Crystal record: Mg4Zn2S3Te3 (Cm)

This crystal was modelled from Mg2STe (P3m1; itself made from MgTe by substitution) by replacing 33.3% of the Mg by Zn in an ordered pattern.

The geometry is from r2SCAN (500 eV cutoff) under symmetry constraints. Single-point runs followed with r2SCAN+rVV10+SOC. Values from PBEsol follow a separate relaxation.

Computing times, on virtual CPUs of a shared Intel Xeon (Granite Rapids) server
Method | k-points | One run
r2SCAN | 4×4×4 | 2.2 min on 2 CPUs
PBEsol | 4×4×4 | 2.3 min on 1 CPU
r2SCAN+rVV10+SOC | 4×4×4 | 5 min on 4 CPUs
One run is the wall time to compute the 12-atom cell from scratch, at fixed geometry with those k-points, plus any analysis of its bands, orbitals and charges, which differs between methods.

The formation energy's elemental references include the S8 molecule.

Property | Method and value
Band gap (eV) | r2SCAN gives 1.71, PBEsol gives 1.09, r2SCAN+rVV10+SOC gives 1.40
Formation energy (eV/atom) | r2SCAN gives −1.089, PBEsol gives −0.884
Volume per atom (Å³) | r2SCAN gives 26.51, PBEsol gives 26.10
Mean static permittivity | r2SCAN gives 8.2
Bulk modulus (GPa) | PBEsol gives 48
Harmonic-mean electron mass (m_e) | r2SCAN gives 0.249, PBEsol gives 0.210

In r2SCAN the gap is direct in this ordered cell; the valence edge is mainly Te p; the conduction edge is mainly Mg s and Zn s.

At 0 K, r2SCAN finds no imaginary vibration at the zone centre. Its r2SCAN energy of mixing from Mg2STe and Zn2STe in the P3m1 structure is +8 meV/atom.

The crystal is monoclinic, Cm (No. 8), with a = 7.306 Å, b = 12.661 Å, c = 6.878 Å, β = 90.2°. Its sites are Mg 4b (0.332, 0.3347, 0.965), 4b (0.170, 0.1640, 0.529); Zn 2a (0.337, 0, 0.972), 2a (0.662, 0, 0.524); S 4b (0.173, 0.1604, 0.883), 2a (0.653, 0, 0.866); Te 4b (0.328, 0.3382, 0.373), 2a (0.343, 0, 0.356).